Y2Ta2C3 (C2/m)

The starting structure is a calculated one from the Alexandria database (agm005551355).

How was it computed?
Structure relaxed by r2SCAN in our DFT code. Also run on that structure: the hybrid HSE06 (our DFT code). Relaxed separately: PBEsol (our DFT code) and the machine-learned potential SevenNet-0.

Computing times, on virtual CPUs of a shared AMD EPYC server
Method | k-points | One run
r2SCAN (our DFT code) | 12×12×7 | 1.9 min on 1 CPU
r2SCAN (VASP) | 12×12×7 | not given
PBEsol (our DFT code) | 12×12×7 | 61 s on 1 CPU
OFR2 (VASP) | 12×12×7 | not given
r2SCAN+D3(BJ) (our DFT code) | 12×12×7 | 1.9 min on 2 CPUs
HSE06 (our DFT code) | 11×11×7 | 88 s on 8 CPUs
HSE12s (our DFT code) | 11×11×7 | 93 s on 8 CPUs
SevenNet-0 | n/a | under 1 s on 1 CPU
One run is the wall time to compute the 7-atom cell from scratch, at fixed geometry with those k-points, plus any analysis of its bands, orbitals and charges, which differs between methods.

The formation energy's elemental references include diamond-cubic C. HSE06 tends to make a metal's bands too wide and its moments too large, so a GGA is often nearer to measurement. The density of states is a broadened average over interpolated bands, and can be 20% or more from the value at the Fermi level itself.

Where are the atoms?
The crystal is monoclinic (C2/m). Its primitive cell in POSCAR format:
Y2Ta2C3
1.0
5.8628 -1.694 -0.0026
5.8628 1.694 -0.0026
-1.8501 0 5.4807
C Y Ta
3 2 2
Direct
0 0 0
0.2545 0.2545 0.7291
0.7455 0.7455 0.2709
0.3892 0.3892 0.166
0.6108 0.6108 0.834
0.1482 0.1482 0.3341
0.8518 0.8518 0.6659

What does the calculation predict?
Property | Method and value
Formation energy (eV/atom) | r2SCAN gives −0.672, PBEsol gives −0.551, SevenNet-0 gives −0.554
Volume per atom (Å³) | r2SCAN gives 15.55, PBEsol gives 15.17, SevenNet-0 gives 15.89
Bulk modulus (GPa) | PBEsol gives 163, SevenNet-0 gives 133
Density of states at E_F (states/eV per atom) | r2SCAN gives 0.41, HSE06 gives 0.32, PBEsol gives 0.48
Shear modulus (GPa) | PBEsol gives 115, SevenNet-0 gives 58
Debye temperature from elasticity (K) | PBEsol gives 476, SevenNet-0 gives 345

It has no band gap in r2SCAN, and the states at the Fermi level are mainly Ta d and Y d. It has none in HSE06 or HSE12s either.

What is known of its stability?
At 0 K, PBEsol finds no imaginary vibration at the zone centre.